Relaxed structures: SmTl

Films of SmTl with (110) faces were cut to different thicknesses. Each has the bulk's composition, and bare surfaces. The in-plane lattice was held at the bulk's, and all atoms relaxed.

The (110) surface of SmTl (Pm-3m), 5.5 Å film, spin-polarized, relaxed in PBEsol:
4
Lattice="3.8747 0 0 0 5.4797 0 0 0 15.7398" pbc="T T F"
Sm 0 2.74 6.377
Tl 1.937 0 6.67
Tl 1.937 2.74 9.07
Sm 0 0 9.362

The (110) surface of SmTl (Pm-3m), 8.2 Å film, spin-polarized, relaxed in PBEsol:
6
Lattice="3.8747 0 0 0 5.4797 0 0 0 18.4797" pbc="T T F"
Tl 1.937 0 6.51
Sm 0 2.74 6.54
Sm 0 0 9.24
Tl 1.937 2.74 9.24
Sm 0 2.74 11.94
Tl 1.937 0 11.97

The (110) surface of SmTl (Pm-3m), 11.0 Å film, spin-polarized, relaxed in PBEsol:
8
Lattice="3.8747 0 0 0 5.4797 0 0 0 21.2195" pbc="T T F"
Sm 0 2.74 6.385
Tl 1.937 0 6.642
Tl 1.937 2.74 9.029
Sm 0 0 9.419
Sm 0 2.74 11.8
Tl 1.937 0 12.19
Tl 1.937 2.74 14.577
Sm 0 0 14.835

The (110) surface of SmTl (Pm-3m), 13.7 Å film, spin-polarized, relaxed in PBEsol:
10
Lattice="3.8747 0 0 0 5.4797 0 0 0 23.9594" pbc="T T F"
Tl 1.937 0 6.546
Sm 0 2.74 6.497
Tl 1.937 2.74 9.176
Sm 0 0 9.281
Tl 1.937 0 11.98
Sm 0 2.74 11.98
Sm 0 0 14.679
Tl 1.937 2.74 14.784
Tl 1.937 0 17.413
Sm 0 2.74 17.462
